Crystal record: La2Pd2Bi (P4/mbm)

This crystal was derived from La2Pd2Pb (P4/mbm) by replacing Pb by Bi.

How was it computed?
PBEsol: plane-wave DFT (our DFT code), gave the structure
PET-MAD-S 1.6: machine-learned potential, relaxed for itself

Computing times, on virtual CPUs of a shared Intel Xeon (Granite Rapids) server
Method | k-points | One run
PBEsol (our DFT code) | 4×4×8 | 2 min on 1 CPU
rSCAN (VASP) | 4×4×8 | not given
PET-MAD-S 1.6 | n/a | under 1 s on 1 CPU
One run is the wall time to compute the 10-atom cell from scratch, at fixed geometry with those k-points, plus any analysis of its bands, orbitals and charges, which differs between methods.

The density of states is a broadened average over interpolated bands, and can be 20% or more from the value at the Fermi level itself. PBEsol: This metal's shear constants change too much with the k-mesh or smearing to give.

Where are the atoms?
The crystal is tetragonal, P4/mbm (No. 127), with a = 7.905 Å, c = 3.920 Å. Its sites are Pd 4g (0.123, 0.377, 0); La 4h (0.322, 0.178, 1/2); Bi 2a (0, 0, 0).

What does the calculation predict?
Formation energy (eV/atom): PBEsol gives −0.894, PET-MAD-S 1.6 gives −1.009
Volume per atom (Å³): PBEsol gives 24.49, PET-MAD-S 1.6 gives 25.55
Bulk modulus (GPa): PBEsol gives 81, PET-MAD-S 1.6 gives 63
Density of states at E_F (states/eV per atom): PBEsol gives 0.67
Highest phonon at Γ (cm⁻¹): PBEsol gives 154, PET-MAD-S 1.6 gives 147

It has no band gap in PBEsol.

What is known of its stability?
At 0 K, PBEsol finds no imaginary vibration at the zone centre.